Relaxed structures: SnSiO4

In SnSiO4, every Sn atom was replaced by Ge or Zr. Each began in the structure of SnSiO4, and the atoms and the lattice relaxed within its symmetry.

SnSiO4 (C2), unstable to distortion according to a learned potential, relaxed in LDA (GPAW):
{"group": "C2", "cell": {"a": 5.148, "b": 9.212, "c": 8.683, "beta": 90.13}, "sites": [["O", "2a", 0, 0.3612, 0], ["O", "2b", 0, 0.6419, 0.5], ["O", "4c", 0.1108, 0.6936, 0.7938], ["O", "4c", 0.1672, 0.2925, 0.6614], ["O", "4c", 0.2301, 0.0148, 0.726], ["Si", "4c", 0.1212, 0.6616, 0.33], ["Sn", "4c", 0.1182, 0.336, 0.2045]]}

ZrSiO4 (Amm2), relaxed in LDA (GPAW) (doubtful):
{"group": "Amm2", "cell": {"a": 9.387, "b": 5.799, "c": 10.044}, "sites": [["O", "2a", 0, 0, 0.6679], ["O", "2b", 0.5, 0, 0.335], ["O", "4c", 0.2693, 0, 0.4854], ["O", "8f", 0.2714, 0.2288, 0.2566], ["Si", "4c", 0.3281, 0, 0.3333], ["Zr", "4c", 0.2048, 0, 0.6666]]}

GeSiO4 (C2), held on the lattice of SnSiO4, relaxed in LDA (GPAW) (doubtful):
{"group": "C2", "cell": {"a": 5.148, "b": 9.212, "c": 8.681, "beta": 90.09}, "sites": [["Ge", "4c", 0.0696, 0.3357, 0.194], ["O", "2a", 0, 0.359, 0], ["O", "2b", 0, 0.6577, 0.5], ["O", "4c", 0.1749, 0.5042, 0.2628], ["O", "4c", 0.1851, 0.7061, 0.7847], ["O", "4c", 0.2034, 0.2832, 0.7016], ["Si", "4c", 0.0683, 0.6624, 0.3185]]}
